Crystal record: Fe2Pd3 (I4/mmm)

This crystal was derived from Fe2Co3 (Immm; itself made from Co by substitution) by replacing Co by Pd.

The geometry is from PBE (VASP, 500 eV cutoff) under symmetry constraints. Single-point runs followed with r2SCAN (VASP). Values from the machine-learned potential PET-OMat-S follow a separate relaxation.

Computing times, on virtual CPUs of a shared server
Method | k-points | One run
PBE (VASP) | 14×14×14 | 3.6 min on 4 CPUs
r2SCAN (VASP) | 14×14×14 | 4.8 min on 12 CPUs
PET-OMat-S | n/a | under 1 s on 1 CPU
One run is the wall time to compute the 5-atom cell from scratch, at fixed geometry with those k-points, plus any analysis of its bands, orbitals and charges, which differs between methods.

A machine-learned potential finds that this structure, once disturbed, distorts and gains at least 50 meV per atom. The density of states is a broadened average over interpolated bands, and can be 20% or more from the value at the Fermi level itself. Bulk Fe2Pd3 was computed with parallel spins. At its relaxed geometry under PBE, the lower of two antiparallel starts ends about 40 meV per magnetic atom higher, and no other order was tried.

The crystal is tetragonal (I4/mmm). Its primitive cell in POSCAR format:
Fe2Pd3
1.0
-3.1735 0 0
0 3.1735 0
1.5868 -1.5868 -7.177
Fe Pd
2 3
Direct
0.3975 0.3975 0.795
0.6025 0.6025 0.205
0.8075 0.8075 0.6149
0.1925 0.1925 0.3851
0 0 0

Property | PBE | PET-OMat-S | r2SCAN
Formation energy (eV/atom) | −0.020 | −0.030 | n/a
Spin moment per atom (μB) | 1.44 | n/a | 1.50
Volume per atom (Å³) | 14.46 | 14.46 | n/a
Density of states at E_F (states/eV per atom) | 0.98 | n/a | 0.79

It has no band gap in PBE, and the states at the Fermi level are mainly Fe d and Pd d.

At 0 K, PET-OMat-S finds it unstable against strain.